Relaxed structures: Ta2O5

The amount of W in Ta2O5 was varied, by putting it in place of one Ta atom in cells of 28 and 14 atoms. In each cell the atoms and the lattice relaxed.

W substituting for Ta in Ta2O5 (Cmmm), 12.5% W, relaxed in PBEsol (VASP):
28
Lattice="0 7.7154 0 1.9208 -3.8577 -6.4982 -7.6745 3.8577 0.0026" pbc="T T T"
O -4.79 0 -5.677
O -0.959 3.858 -5.652
O -0.919 0 -5.616
O -4.83 3.858 -5.62
O 0.967 -1.9 -5.177
O -2.876 1.929 -5.184
O 0.967 1.9 -5.177
Ta -2.878 3.858 -5.151
Ta 0.959 3.858 -5.168
O -2.876 5.787 -5.184
Ta -2.877 0 -5.148
W 0.965 0 -5.148
O 0.974 0 -3.297
O 0.953 3.858 -3.263
O -2.859 3.858 -3.242
O -2.908 7.715 -3.244
Ta -2.871 3.858 -1.352
Ta -6.72 7.715 -1.369
O -2.87 1.929 -1.289
Ta -6.71 3.858 -1.346
O -6.724 5.784 -1.341
O -2.87 5.786 -1.289
Ta -2.887 7.715 -1.345
O -6.724 9.647 -1.341
O -0.958 7.715 -0.853
O -4.785 3.858 -0.839
O -0.956 3.858 -0.798
O -4.815 7.715 -0.83

W substituting for Ta in Ta2O5 (Cmmm), 25% W, spin-polarized, relaxed in PBEsol (VASP):
14
Lattice="3.8373 -3.8511 -0.0007 3.8373 3.8511 -0.0007 -1.9198 0 6.4745" pbc="T T T"
O 0.937 0 0.856
O 4.817 0 0.873
O 2.877 -1.954 1.313
Ta 2.876 0 1.335
W 6.715 0 1.324
O 2.877 1.954 1.313
O 2.883 0 3.236
O 6.716 0 3.194
Ta -0.957 0 5.117
Ta 2.877 0 5.126
O 2.874 -1.928 5.159
O 2.874 1.928 5.159
O 0.959 0 5.642
O 4.796 0 5.663
